Relaxed structures: CdHg2Zn3Te6

One point defect at a time was put into CdHg2Zn3Te6: Zn vacancy (site 1 of 3); Zn vacancy (site 2 of 3); Hg vacancy (site 2 of 2). The perfect cell has 36 atoms. Its lattice was held, and the atoms relaxed.

CdHg2Zn3Te6 (Cm), relaxed in r2SCAN:
{"group": "Cm", "cell": {"a": 14.852, "b": 4.469, "c": 12.716, "beta": 115.33}, "sites": [["Cd", "2a", 0.1681, 0.5, 0.8349], ["Hg", "2a", 0.4967, 0.5, 0.4942], ["Hg", "2a", 0.4999, 0.5, 0.0067], ["Te", "2a", 0.0025, 0.5, 0.3613], ["Te", "2a", 0.1732, 0, 0.704], ["Te", "2a", 0.1761, 0, 0.2204], ["Te", "2a", 0.3272, 0.5, 0.5418], ["Te", "2a", 0.3306, 0.5, 0.0562], ["Te", "2a", 0.4905, 0, 0.8642], ["Zn", "2a", 0.1705, 0.5, 0.3343], ["Zn", "2a", 0.3315, 0, 0.6606], ["Zn", "2a", 0.3333, 0, 0.1713]]}

CdHg2Zn3Te6 (Cm), relaxed in PBEsol:
{"group": "Cm", "cell": {"a": 14.718, "b": 4.434, "c": 12.592, "beta": 115.31}, "sites": [["Cd", "2a", 0.1682, 0.5, 0.8351], ["Hg", "2a", 0.4971, 0.5, 0.4945], ["Hg", "2a", 0.4998, 0.5, 0.0063], ["Te", "2a", 0.0023, 0.5, 0.3616], ["Te", "2a", 0.1733, 0, 0.7044], ["Te", "2a", 0.1755, 0, 0.22], ["Te", "2a", 0.3273, 0.5, 0.5417], ["Te", "2a", 0.3308, 0.5, 0.0561], ["Te", "2a", 0.4908, 0, 0.8646], ["Zn", "2a", 0.1703, 0.5, 0.3341], ["Zn", "2a", 0.3317, 0, 0.6605], ["Zn", "2a", 0.3329, 0, 0.1711]]}

A neutral Zn vacancy (site 1 of 3) in CdHg2Zn3Te6 (Cm), 36-atom cell, relaxed in r2SCAN:
35
Lattice="-7.426 -6.7039 0.0126 -7.426 6.7039 0.0126 5.4202 0 -11.5035" pbc="T T T"
Te -2.584 4.469 -9.96
Te -2.596 -4.473 -9.933
Te -2.596 0.004 -9.933
Cd 2.036 -2.235 -9.589
Cd -5.402 0.008 -9.587
Cd 2.024 2.226 -9.6
Te -6.188 -2.235 -8.071
Te 1.256 0 -8.053
Te -6.17 2.235 -8.04
Zn -1.355 -4.414 -7.567
Zn -8.789 -2.235 -7.578
Zn -1.355 -0.055 -7.567
Te -9.349 0.005 -6.208
Te -1.923 2.23 -6.22
Te -1.847 -2.235 -6.141
Hg -4.58 -2.235 -5.715
Hg -4.683 2.351 -5.569
Hg -4.683 6.587 -5.569
Te -5.498 -4.458 -4.156
Te -5.498 -0.011 -4.156
Te -5.684 4.469 -4.061
Zn -8.157 0.024 -3.787
Zn -0.731 2.211 -3.799
Te -1.407 -0.047 -2.621
Te -8.833 2.282 -2.609
Te -8.836 -2.235 -2.51
Zn -3.965 0.035 -1.981
Zn -11.391 2.2 -1.969
Zn -4.031 4.469 -2.028
Te -4.577 -2.235 -0.654
Te -12.059 -0.012 -0.623
Te -4.633 2.247 -0.636
Hg -0.052 0.02 -0.19
Hg -7.478 2.214 -0.177
Hg -7.358 -2.235 -0.068

A neutral Zn vacancy (site 1 of 3) in CdHg2Zn3Te6 (Cm), 36-atom cell, relaxed in PBEsol:
35
Lattice="-7.359 -6.6514 0.0099 -7.359 6.6514 0.0099 5.3673 0 -11.3905" pbc="T T T"
Te -2.563 4.434 -9.873
Te -2.576 -4.44 -9.84
Te -2.576 0.006 -9.84
Cd 2.014 -2.217 -9.499
Cd -5.357 0.008 -9.5
Cd 2.002 2.209 -9.51
Te -6.13 -2.217 -7.994
Te 1.236 -0.001 -7.977
Te -6.123 2.218 -7.967
Zn -1.359 -4.37 -7.481
Zn -8.718 -2.217 -7.505
Zn -1.359 -0.064 -7.481
Te -1.919 2.212 -6.154
Te -9.278 0.005 -6.144
Te -1.806 -2.217 -6.023
Hg -4.537 -2.217 -5.662
Hg -4.662 2.331 -5.519
Hg -4.662 6.537 -5.519
Te -5.445 -4.421 -4.12
Te -5.445 -0.013 -4.12
Te -5.688 4.434 -4.026
Zn -0.727 2.183 -3.755
Zn -8.086 0.034 -3.745
Te -1.363 -0.094 -2.619
Te -8.722 2.311 -2.609
Te -8.76 -2.217 -2.491
Zn -3.906 0.027 -1.968
Zn -11.265 2.191 -1.958
Zn -4.009 4.434 -2.025
Te -4.541 -2.217 -0.651
Te -11.944 -0.007 -0.63
Te -4.585 2.224 -0.64
Hg -0.04 0.022 -0.184
Hg -7.399 2.195 -0.174
Hg -7.301 -2.217 -0.068

A neutral Zn vacancy (site 2 of 3) in CdHg2Zn3Te6 (Cm), 36-atom cell, relaxed in r2SCAN:
35
Lattice="-7.426 -6.7039 0.0126 -7.426 6.7039 0.0126 5.4202 0 -11.5035" pbc="T T T"
Te -2.597 -4.46 -9.92
Te -2.597 4.46 -9.92
Te -2.485 0 -9.754
Cd 2.023 -2.156 -9.552
Cd -5.289 0 -9.591
Cd 2.023 2.156 -9.552
Te -6.17 -2.231 -8.082
Te 0.999 0 -8.084
Te -6.17 2.231 -8.082
Zn -8.78 -2.255 -7.53
Zn -8.78 2.255 -7.53
Te -1.868 -2.194 -6.278
Te -1.868 2.194 -6.278
Te -9.373 0 -6.206
Hg 2.656 0 -5.856
Hg -4.586 -2.276 -5.698
Hg -4.586 2.276 -5.698
Te -5.501 -4.491 -4.159
Te -5.491 0 -4.194
Te -5.501 4.491 -4.159
Zn -0.743 -2.256 -3.897
Zn -0.743 2.256 -3.897
Zn -8.137 0 -3.833
Te -8.842 -2.229 -2.509
Te -1.419 0 -2.548
Te -8.842 2.229 -2.509
Zn -4.023 -4.467 -1.961
Zn -4.038 0 -1.975
Zn -4.023 4.467 -1.961
Te -4.628 -2.235 -0.626
Te -12.028 0 -0.608
Te -4.628 2.235 -0.626
Hg 0.016 0 -0.076
Hg -7.451 -2.107 -0.018
Hg -7.451 2.107 -0.018

A neutral Zn vacancy (site 2 of 3) in CdHg2Zn3Te6 (Cm), 36-atom cell, relaxed in PBEsol:
35
Lattice="-7.359 -6.6514 0.0099 -7.359 6.6514 0.0099 5.3673 0 -11.3905" pbc="T T T"
Te -2.591 -4.43 -9.825
Te -2.591 4.43 -9.825
Te -2.433 0 -9.618
Cd -5.223 0 -9.502
Cd 1.985 -2.122 -9.449
Cd 1.985 2.122 -9.449
Te -6.116 -2.213 -8.014
Te 0.92 0 -7.99
Te -6.116 2.213 -8.014
Zn -8.71 -2.244 -7.456
Zn -8.71 2.244 -7.456
Te -1.84 -2.136 -6.25
Te -1.84 2.136 -6.25
Te -9.303 0 -6.153
Hg 2.614 0 -5.797
Hg -4.544 -2.252 -5.657
Hg -4.544 2.252 -5.657
Te -5.435 0 -4.165
Te -5.443 -4.449 -4.13
Te -5.443 4.449 -4.13
Zn -0.735 -2.239 -3.872
Zn -0.735 2.239 -3.872
Zn -8.064 0 -3.8
Te -8.751 -2.214 -2.481
Te -1.395 0 -2.525
Te -8.751 2.214 -2.481
Zn -3.996 0 -1.956
Zn -11.34 -2.22 -1.932
Zn -11.34 2.22 -1.932
Te -4.593 -2.216 -0.616
Te -11.915 0 -0.601
Te -4.593 2.216 -0.616
Hg 0.023 0 -0.072
Hg -7.384 -2.097 0
Hg -7.384 2.097 0

A neutral Hg vacancy (site 2 of 2) in CdHg2Zn3Te6 (Cm), 36-atom cell, relaxed in r2SCAN:
35
Lattice="-7.426 -6.7039 0.0126 -7.426 6.7039 0.0126 5.4202 0 -11.5035" pbc="T T T"
Te -2.561 -4.469 -9.924
Te -2.626 -0.002 -9.909
Te -2.626 4.471 -9.909
Cd -5.364 -4.469 -9.556
Cd -5.459 0.117 -9.539
Cd -5.459 4.352 -9.539
Te -6.186 -2.216 -8.075
Te 1.24 -0.018 -8.087
Te -6.069 2.235 -7.822
Zn -8.673 2.235 -7.575
Zn -1.355 0.083 -7.525
Zn -1.355 4.386 -7.525
Te -1.932 -2.225 -6.221
Te -9.358 -0.01 -6.208
Te -2.117 2.235 -6.198
Hg -4.727 -2.093 -5.614
Hg -4.727 6.562 -5.614
Te -5.457 0.247 -4.255
Te -5.457 4.223 -4.255
Te -5.492 -4.469 -4.201
Zn -0.738 2.235 -3.958
Zn -8.062 -0.001 -3.848
Zn -8.062 4.47 -3.848
Te -1.406 0.004 -2.56
Te -8.832 -2.238 -2.547
Te -8.841 2.235 -2.524
Zn -4.03 -4.469 -1.989
Zn -4.051 0.014 -2.042
Zn -4.051 4.456 -2.042
Te -4.609 -2.226 -0.656
Te -12.035 -0.008 -0.643
Te -4.589 2.235 -0.624
Hg -7.405 -2.214 -0.082
Hg 0.021 -0.021 -0.095
Hg -7.392 2.235 -0.054

A neutral Hg vacancy (site 2 of 2) in CdHg2Zn3Te6 (Cm), 36-atom cell, relaxed in PBEsol:
35
Lattice="-7.359 -6.6514 0.0099 -7.359 6.6514 0.0099 5.3673 0 -11.3905" pbc="T T T"
Te -2.543 -4.434 -9.827
Te -2.614 -0.001 -9.814
Te -2.614 4.435 -9.814
Cd -5.324 -4.434 -9.467
Cd -5.422 0.124 -9.44
Cd -5.422 4.31 -9.44
Te -6.142 -2.198 -7.996
Te 1.217 -0.019 -8.006
Te -5.989 2.217 -7.698
Zn -8.59 2.217 -7.503
Zn -1.361 0.087 -7.445
Zn -1.361 4.347 -7.445
Te -1.921 -2.209 -6.159
Te -9.28 -0.008 -6.149
Te -2.155 2.217 -6.125
Hg -4.694 -2.076 -5.56
Hg -4.694 6.51 -5.56
Te -5.386 0.292 -4.256
Te -5.386 4.143 -4.256
Te -5.443 -4.434 -4.169
Zn -0.736 2.217 -3.923
Zn -7.97 0.003 -3.818
Zn -7.97 4.431 -3.818
Te -8.741 -2.216 -2.527
Te -1.382 -0.001 -2.537
Te -8.752 2.217 -2.502
Zn -3.992 -4.434 -1.97
Zn -4.012 0.012 -2.039
Zn -4.012 4.422 -2.039
Te -4.567 -2.205 -0.648
Te -11.926 -0.012 -0.639
Te -4.548 2.217 -0.626
Hg -7.336 -2.198 -0.077
Hg -7.323 2.217 -0.05
Hg -7.336 6.632 -0.077
